Relaxed structures: Li

In pure Li, a fraction x of the Li atoms was replaced by Ag. Every composition used one cell of 4 atoms, and the atoms and the lattice relaxed.

Li (Im-3m), relaxed in PBE+D3(BJ) (Quantum ESPRESSO):
{"group": "Im-3m", "cell": {"a": 3.324}, "sites": [["Li", "2a", 0, 0, 0]]}

Li (Im-3m), relaxed in PBE (SIESTA):
{"group": "Im-3m", "cell": {"a": 3.408}, "sites": [["Li", "2a", 0, 0, 0]]}

Li3Ag (Fm-3m), relaxed in r2SCAN (GPAW):
{"group": "Fm-3m", "cell": {"a": 6.461}, "sites": [["Ag", "4a", 0, 0, 0], ["Li", "4b", 0, 0, 0.5], ["Li", "8c", 0.25, 0.25, 0.25]]}

Li3Ag (Fm-3m), relaxed in PBE (SIESTA):
{"group": "Fm-3m", "cell": {"a": 6.39}, "sites": [["Ag", "4a", 0, 0, 0], ["Li", "4b", 0, 0, 0.5], ["Li", "8c", 0.25, 0.25, 0.25]]}

LiAg (Pm-3m), relaxed in PBE+D3(BJ) (Quantum ESPRESSO):
{"group": "Pm-3m", "cell": {"a": 3.081}, "sites": [["Ag", "1a", 0, 0, 0], ["Li", "1b", 0.5, 0.5, 0.5]]}

LiAg3 (Fm-3m), unstable to distortion according to a learned potential, relaxed in PBEsol (GPAW):
{"group": "Fm-3m", "cell": {"a": 6.376}, "sites": [["Ag", "4b", 0, 0, 0.5], ["Ag", "8c", 0.25, 0.25, 0.25], ["Li", "4a", 0, 0, 0]]}

LiAg3 (Fm-3m), unstable to distortion according to a learned potential, relaxed in PBE (SIESTA):
{"group": "Fm-3m", "cell": {"a": 6.488}, "sites": [["Ag", "4b", 0, 0, 0.5], ["Ag", "8c", 0.25, 0.25, 0.25], ["Li", "4a", 0, 0, 0]]}

Ag (Im-3m), relaxed in PBE (SIESTA):
{"group": "Im-3m", "cell": {"a": 3.291}, "sites": [["Ag", "2a", 0, 0, 0]]}
